Relaxed structures: SrGa4

Films of SrGa4 with (100) faces were cut to different thicknesses. Each has the bulk's composition, and bare surfaces. The in-plane lattice was held at the bulk's, and all atoms relaxed.

SrGa4 (I4/mmm), relaxed in PBEsol (GPAW):
{"group": "I4/mmm", "cell": {"a": 4.422, "c": 10.683}, "sites": [["Ga", "4d", 0, 0.5, 0.25], ["Ga", "4e", 0, 0, 0.3827], ["Sr", "2a", 0, 0, 0]]}

The (100) surface of SrGa4 (I4/mmm), 4.4 Å film, relaxed in PBEsol (GPAW):
10
Lattice="10.6831 0 0 0 4.4221 0 0 0 15.2014" pbc="T T F"
Ga 2.752 0 6.358
Ga 7.931 0 6.358
Ga 1.325 2.211 6.534
Sr 5.342 2.211 6.481
Ga 9.358 2.211 6.534
Sr 0 0 8.72
Ga 4.017 0 8.667
Ga 6.666 0 8.667
Ga 2.59 2.211 8.843
Ga 8.093 2.211 8.843

The (100) surface of SrGa4 (I4/mmm), 6.6 Å film, relaxed in PBEsol (GPAW):
15
Lattice="10.6831 0 0 0 4.4221 0 0 0 17.4028" pbc="T T F"
Ga 2.685 0 6.334
Ga 7.998 0 6.334
Ga 1.304 2.211 6.36
Ga 9.379 2.211 6.36
Sr 5.342 2.211 6.504
Sr 0 0 8.701
Ga 4.007 0 8.701
Ga 6.677 0 8.701
Ga 2.513 2.211 8.701
Ga 8.171 2.211 8.701
Sr 5.342 2.211 10.898
Ga 1.304 2.211 11.043
Ga 9.379 2.211 11.043
Ga 2.685 0 11.069
Ga 7.998 0 11.069

The (100) surface of SrGa4 (I4/mmm), 8.8 Å film, relaxed in PBEsol (GPAW):
20
Lattice="10.6831 0 0 0 4.4221 0 0 0 19.6043" pbc="T T F"
Ga 2.686 0 6.314
Ga 7.997 0 6.314
Ga 1.297 2.211 6.402
Ga 9.386 2.211 6.402
Sr 5.342 2.211 6.468
Ga 4.055 0 8.626
Ga 6.628 0 8.626
Sr 0 0 8.7
Ga 2.601 2.211 8.672
Ga 8.082 2.211 8.672
Ga 2.741 0 10.933
Ga 7.942 0 10.933
Sr 5.342 2.211 10.904
Ga 1.286 2.211 10.979
Ga 9.397 2.211 10.979
Sr 0 0 13.136
Ga 4.045 0 13.202
Ga 6.638 0 13.202
Ga 2.655 2.211 13.29
Ga 8.028 2.211 13.29
